Relaxed structures: Ga4Te3Se

One point defect at a time was put into strained Ga4Te3Se: Se-on-Ga antisite (site 4 of 4); Ga-on-Te antisite (site 1 of 3); Li interstitial. The perfect cell has 32 atoms. Its lattice was held, and the atoms relaxed.

Ga4Te3Se (P3m1), under +2.25% of biaxial strain in the (0001) plane, relaxed in PBE+D3(BJ) (GPAW):
{"group": "P3m1", "cell": {"a": 4.097, "c": 16.229}, "sites": [["Ga", "1a", 0, 0, 0.1711], ["Ga", "1a", 0, 0, 0.322], ["Ga", "1b", "1/3", "2/3", 0.6813], ["Ga", "1b", "1/3", "2/3", 0.8329], ["Se", "1a", 0, 0, 0.8957], ["Te", "1a", 0, 0, 0.6033], ["Te", "1b", "1/3", "2/3", 0.0932], ["Te", "1b", "1/3", "2/3", 0.4005]]}

A neutral Se-on-Ga antisite (site 4 of 4) in Ga4Te3Se (P3m1), under +2.25% of biaxial strain in the (0001) plane, 32-atom cell, spin-polarized, relaxed in PBE+D3(BJ) (GPAW):
32
Lattice="-4.0969 7.096 0 -4.0969 -7.096 0 0 0 16.2294" pbc="T T T"
Te -4.1 -2.327 1.487
Te -6.132 1.233 1.506
Te -2.037 1.218 1.496
Te -4.056 4.774 1.457
Ga -2.018 -3.475 2.724
Ga -4.086 -7.067 2.752
Ga -6.137 -3.515 2.77
Ga -4.086 0.034 2.759
Ga -2.015 -3.453 5.167
Ga -4.107 0.037 5.208
Ga -0.02 0.033 5.204
Ga -2.059 3.564 5.226
Te -6.165 1.276 6.411
Te -4.087 -2.344 6.455
Te -2.063 1.198 6.505
Te -4.079 4.782 6.512
Te -4.93 -0.292 9.364
Te -2.067 -3.424 9.785
Te -2.086 3.372 9.818
Te -4.054 -7.017 10.027
Ga -4.218 -2.304 10.965
Ga -4.017 4.689 11.028
Ga -6.034 1.346 11.113
Se -2.259 0.515 11.333
Ga -4.029 -2.303 13.433
Ga -4.031 4.708 13.482
Ga -5.991 1.251 13.565
Ga -1.883 1.105 13.653
Se -6.046 -3.595 14.485
Se -2.006 -3.475 14.548
Se -8.012 -0.02 14.573
Se -4.001 0.009 14.62

A neutral Ga-on-Te antisite (site 1 of 3) in Ga4Te3Se (P3m1), under +2.25% of biaxial strain in the (0001) plane, 32-atom cell, spin-polarized, relaxed in PBE+D3(BJ) (GPAW):
{"group": "P3m1", "cell": {"a": 8.194, "c": 16.229}, "sites": [["Ga", "1a", 0, 0, 0.1307], ["Ga", "1a", 0, 0, 0.6802], ["Ga", "1a", 0, 0, 0.8316], ["Ga", "1c", "2/3", "1/3", 0.1699], ["Ga", "1c", "2/3", "1/3", 0.3214], ["Ga", "3d", 0.0006, 0.5003, 0.8332], ["Ga", "3d", 0.001, 0.5005, 0.6813], ["Ga", "3d", 0.1691, 0.3383, 0.3198], ["Ga", "3d", 0.1709, 0.3418, 0.1671], ["Se", "1c", "2/3", "1/3", 0.8952], ["Se", "3d", 0.1654, 0.3308, 0.8966], ["Te", "1a", 0, 0, 0.3962], ["Te", "1c", "2/3", "1/3", 0.6039], ["Te", "3d", 0.1668, 0.3336, 0.6027], ["Te", "3d", 0.5008, 0.0016, 0.4006], ["Te", "3d", 0.501, 0.0019, 0.0891]]}

A neutral Li interstitial in Ga4Te3Se (P3m1), under +2.25% of biaxial strain in the (0001) plane, 32-atom cell, relaxed in PBE+D3(BJ) (GPAW):
{"group": "P3m1", "cell": {"a": 8.194, "c": 16.229}, "sites": [["Ga", "1b", "1/3", "2/3", 0.1659], ["Ga", "1b", "1/3", "2/3", 0.3184], ["Ga", "1c", "2/3", "1/3", 0.6857], ["Ga", "1c", "2/3", "1/3", 0.8388], ["Ga", "3d", 0.1678, 0.3356, 0.8372], ["Ga", "3d", 0.1694, 0.3388, 0.6852], ["Ga", "3d", 0.3355, 0.1678, 0.167], ["Ga", "3d", 0.3386, 0.1693, 0.3181], ["Li", "1a", 0, 0, 0.5022], ["Se", "1b", "1/3", "2/3", 0.9014], ["Se", "3d", 0.3324, 0.1662, 0.8989], ["Te", "1b", "1/3", "2/3", 0.6018], ["Te", "1c", "2/3", "1/3", 0.0877], ["Te", "1c", "2/3", "1/3", 0.4013], ["Te", "3d", 0.1652, 0.3305, 0.3972], ["Te", "3d", 0.166, 0.332, 0.0897], ["Te", "3d", 0.3314, 0.1657, 0.6063]]}
